Computed properties of Hf3Nb3Ir2 (Pmm2)

Hf3Nb3Ir2 was derived from Ti3Nb3Ir2 (Pmm2) by replacing Ti by Hf.

Our DFT code relaxed the cell in r2SCAN, with our DFT code's soft PAW datasets, plane waves to 500 eV, Gaussian smearing of 0.1 eV. A copy was also relaxed with the hybrid HSE06 (our DFT code), PBEsol (our DFT code) and the machine-learned potential PET-OMat-S.

Computing times, on virtual CPUs of a shared AMD EPYC server
Method | k-points | One run
r2SCAN (our DFT code) | 7×7×7 | 2.2 min on 1 CPU
PBEsol (our DFT code) | 7×7×7 | 92 s on 1 CPU
r2SCAN-L (VASP) | 7×7×7 | not given
r2SCAN+D3(BJ)-ATM+SOC (our DFT code) | 7×7×7 | 3 min on 2 CPUs
HSE06 (our DFT code) | 6×6×6 | 1.9 min on 6 CPUs
HISS (our DFT code) | 6×6×6 | 2.1 min on 6 CPUs
PET-OMat-S | n/a | under 1 s on 1 CPU
PBEsol+DMFT (w2dynamics) | 8×6×6 | not given
One run is the wall time to compute the 8-atom cell from scratch, at fixed geometry with those k-points, plus any analysis of its bands, orbitals and charges, which differs between methods. DMFT's k-points and times are for primitive cells, which can have fewer atoms, and one run covers its bands and all the iterations of its loop.

HSE06 tends to make a metal's bands too wide and its moments too large, so a GGA is often nearer to measurement. The density of states is a broadened average over interpolated bands, and can be 20% or more from the value at the Fermi level itself.

The crystal is orthorhombic (Pmm2). Its primitive cell in fractional coordinates:
a, b, c = 5.345, 5.154, 5.232 Å; α, β, γ = 90°, 90°, 90°
Hf 0 0 0.9975
Hf 0.251 0.5 0.2511
Hf 0.749 0.5 0.2511
Nb 0 0 0.5025
Nb 0.5 0.2489 0.751
Nb 0.5 0.7511 0.751
Ir 0 0.5 0.7474
Ir 0.5 0 0.2512

At 0 K, PBEsol finds no imaginary vibration at the zone centre.

Property | Method and value
Formation energy (eV/atom) | r2SCAN gives −0.495, HSE06 gives −0.512, PBEsol gives −0.451, PET-OMat-S gives −0.443
Volume per atom (Å³) | r2SCAN gives 18.02, HSE06 gives 18.02, PBEsol gives 17.61, PET-OMat-S gives 18.35
Bulk modulus (GPa) | r2SCAN gives 194, HSE06 gives 195, PBEsol gives 200, PET-OMat-S gives 180
Density of states at E_F (states/eV per atom) | r2SCAN gives 0.82, HSE06 gives 0.57, PBEsol gives 0.83
Shear modulus (GPa) | r2SCAN gives 72, PBEsol gives 76, PET-OMat-S gives 62
Debye temperature from elasticity (K) | r2SCAN gives 291, PBEsol gives 297, PET-OMat-S gives 271
Highest phonon at Γ (cm⁻¹) | HSE06 gives 289, PBEsol gives 285, PET-OMat-S gives 291

It has no band gap in r2SCAN, and the states at the Fermi level are mainly Hf d and Nb d. It has none in HSE06 or HISS either. Dynamical mean-field theory (PBEsol+DMFT in w2dynamics; U = 3 eV and J = 0.48 eV on Nb d) describes the paramagnet at 600 K. Such results depend on U and J. The paramagnet is a Fermi liquid. It has a mass enhancement of 1.0 and no large unscreened d moment.